Relaxed structures from a DFT study of In2O3 (Ia-3) with Al on 1.56% of the In sites (4.8×10²⁰ cm⁻³); periodic array of neutral dopants, site beside 6 O, at the undoped r2SCAN lattice

They can include metastable forms, forms that only their symmetry keeps from distorting, and reference structures, such as a clean host or a free molecule. Many lattices were held, and may come from another functional.

A doped cell (1 Al, 63 In and 96 O atoms), relaxed in r2SCAN on the undoped crystal's lattice:
160
Lattice="0 10.1568 10.1568 10.1568 0 10.1568 10.1568 10.1568 0" pbc="T T T"
In 5.074 5.075 0.001
O 8.734 8.819 0.97
O 6.046 6.497 1.34
O 3.733 4.104 1.426
In 7.275 5.076 2.541
In 7.951 10.157 2.539
In 5.075 7.615 2.883
In 10.158 12.693 2.884
O 4.111 1.426 3.739
O 3.745 6.041 3.666
O 9.176 8.715 3.748
O 6.418 9.183 3.661
O 11.501 11.126 3.659
O 6.059 3.658 3.772
O 1.433 3.736 4.111
O 6.509 6.424 4.097
O 8.734 11.494 4.109
In 5.079 0.012 5.084
In 7.644 2.929 5.13
In 0.004 5.079 5.078
In 5.132 5.096 5.118
In 10.121 5.105 5.112
In 2.544 7.272 5.076
In 7.612 7.932 5.107
In 10.156 10.147 5.078
In 12.709 12.359 5.088
O 6.5 11.502 6.048
O 6.509 1.373 6.055
O 3.708 3.742 6.05
O 11.567 8.808 6.055
O 8.586 6.333 6.184
O 4.119 6.505 6.422
O 6.041 8.741 6.418
O 11.126 11.581 6.419
O 9.19 13.813 6.422
O 9.14 3.789 6.511
O 1.352 6.046 6.502
O 11.486 6.06 6.502
O 8.814 9.166 6.505
O 13.899 11.137 6.511
O 6.549 4.198 6.608
In 5.124 2.571 7.28
In 10.122 7.586 7.29
In 2.897 5.078 7.618
Al 7.956 5.078 7.618
In 7.272 10.153 7.615
In 12.349 10.151 7.614
In 17.429 10.161 7.621
In 7.962 15.235 7.618
In 10.122 2.571 7.946
In 5.124 7.586 7.955
In 15.232 7.617 7.961
In 10.159 12.694 7.963
O 6.549 5.959 8.627
O 8.814 0.991 8.73
O 11.486 4.097 8.733
O 9.14 6.368 8.724
O 3.743 9.177 8.725
O 13.883 9.181 8.735
O 8.812 11.122 8.731
O 11.508 14.268 8.733
O 0.969 8.733 8.816
O 11.103 8.713 8.817
O 6.046 11.571 8.814
O 16.198 11.572 8.817
O 14.275 13.809 8.813
O 9.19 16.657 8.813
O 8.586 3.823 9.051
O 3.708 6.415 9.185
O 13.808 6.414 9.186
O 6.509 8.784 9.18
O 16.657 8.812 9.187
O 11.579 11.494 9.189
O 8.735 13.89 9.191
In 5.132 5.06 10.117
In 10.121 5.052 10.123
In 7.644 7.228 10.105
In 2.552 7.954 10.147
In 17.769 12.381 10.128
In 10.156 0.009 10.157
In 12.69 2.876 10.159
In 12.687 7.953 10.156
In 5.079 10.145 10.151
In 10.153 10.151 10.158
In 15.232 10.154 10.16
In 7.616 12.347 10.158
In 12.701 13.041 10.159
In 10.161 15.235 10.157
In 7.617 17.429 10.158
O 11.561 6.409 11.107
O 8.729 8.794 11.106
O 3.659 11.496 11.127
O 13.808 11.496 11.126
O 6.499 13.888 11.137
O 16.666 13.889 11.138
O 11.59 16.577 11.124
O 11.108 3.655 11.488
O 6.059 6.499 11.464
O 4.111 8.73 11.496
O 14.261 8.728 11.497
O 9.185 11.576 11.506
O 19.333 11.598 11.487
O 11.123 13.811 11.504
O 8.816 6.031 11.562
O 11.495 9.184 11.581
O 6.418 11.12 11.578
O 16.574 11.13 11.575
O 13.901 14.272 11.569
O 8.817 16.203 11.579
O 11.501 19.344 11.576
In 10.15 7.61 12.341
In 5.083 12.699 12.368
In 15.232 12.698 12.353
In 10.158 17.777 12.351
In 12.352 5.084 12.69
In 2.883 10.157 12.696
In 7.962 10.157 12.696
In 13.034 10.157 12.696
In 12.352 15.229 12.702
In 17.432 15.237 12.694
In 15.24 17.772 13.024
In 10.15 12.704 13.051
O 6.418 9.193 13.814
O 11.495 11.13 13.811
O 8.816 14.283 13.83
O 18.974 14.268 13.813
O 13.889 16.209 13.809
O 11.123 6.502 13.888
O 9.185 8.738 13.886
O 14.261 11.585 13.895
O 16.203 13.816 13.896
O 11.108 16.659 13.904
O 13.808 8.817 14.266
O 8.729 11.519 14.285
O 11.562 13.905 14.285
O 16.656 16.582 14.255
O 13.815 18.974 14.264
In 7.616 7.966 15.233
In 10.153 10.162 15.234
In 15.232 10.16 15.232
In 12.687 12.36 15.236
In 17.774 13.041 15.234
In 15.231 15.238 15.234
In 12.69 17.438 15.233
O 11.579 8.819 16.203
O 13.808 13.899 16.206
O 18.892 16.58 16.201
O 11.103 11.601 16.575
O 14.26 16.661 16.576
O 16.203 18.899 16.578
O 8.812 9.191 16.661
O 13.884 11.132 16.657
O 16.576 14.269 16.658
In 10.159 7.62 17.429
In 15.232 12.696 17.431
In 12.349 10.163 17.778
In 13.029 15.235 17.774
O 16.576 16.201 18.89
O 14.26 13.809 18.972
O 11.567 11.506 19.337
